Computed properties of Sr2AuP (Fm-3m)

Sr2AuP was modelled from Ba2AuP (Fm-3m) by replacing Ba by Sr.

The geometry is from r2SCAN (VASP, 520 eV cutoff) under symmetry constraints. Single-point runs followed with the hybrid HSE06 (Quantum ESPRESSO).

Computing times, on virtual CPUs of a shared Intel Xeon server
Method | k-points | One run
r2SCAN (VASP) | 7×7×7 | not given
r2SCAN+D3(BJ) (VASP) | 7×7×7 | not given
HSE06 (Quantum ESPRESSO) | 4×4×4 | 5.9 min on 8 CPUs
B1WC (VASP) | 4×4×4 | not given
One run is the wall time to compute the 4-atom cell from scratch, at fixed geometry with those k-points, plus any analysis of its bands, orbitals and charges, which differs between methods.

The HSE06 k-mesh misses a band edge, which was reached by a step of 0.17 eV along the r2SCAN bands. The formation energy's elemental references include orthorhombic P. A mobility here is the drift mobility that phonons alone allow, with no impurities, defects or alloy disorder; a Hall mobility can be 0.6 to 2 times that. It is from the Boltzmann equation at the r2SCAN geometry, with bands fitted to a separate HSE06 run and spin–orbit coupling added. The phonons and couplings are PBEsol's, as the program for them takes no meta-GGA. The phonons are adjusted to match the speeds of sound and zone-centre vibrations of r2SCAN (VASP), and PBEsol's permittivity is lowered by a rule tuned to measured ones. In tests with r2SCAN the mobility was 0.7 to 1.2 times the highest measured one for the purest crystals (Si, Ge, GaAs and InP). Across 33 crystals this ratio was typically 1.3, as it was with PBEsol, and between 0.8 and 5 in four cases out of five. A change of under about 10% can be numerical.

The crystal is cubic (Fm-3m). Its primitive cell in extended XYZ format, in Å:
4
Lattice="0 3.759 3.759 3.759 0 3.759 3.759 3.759 0" pbc="T T T"
P 3.759 3.759 3.759
Sr 1.88 1.88 1.88
Sr 5.639 5.639 5.639
Au 0 0 0

Property | Method and value
Band gap (eV) | r2SCAN gives 0.83, HSE06 gives 0.92
Formation energy (eV/atom) | r2SCAN gives −1.039
Volume per atom (Å³) | r2SCAN gives 26.56
Electron mobility at 300 K (mean over directions), in cm²/(V s) | r2SCAN gives 379

In r2SCAN the gap is indirect; the valence edge is mainly P p and Au s; the conduction edge is mainly Sr d and Au p. Local-orbital PBEsol+D3 in the program PySCF disagrees on the band gap, giving 0.44 eV. PBEsol in the program Quantum ESPRESSO disagrees on the band gap, giving 0.49 eV.

At 0 K, r2SCAN finds no imaginary vibration at the zone centre.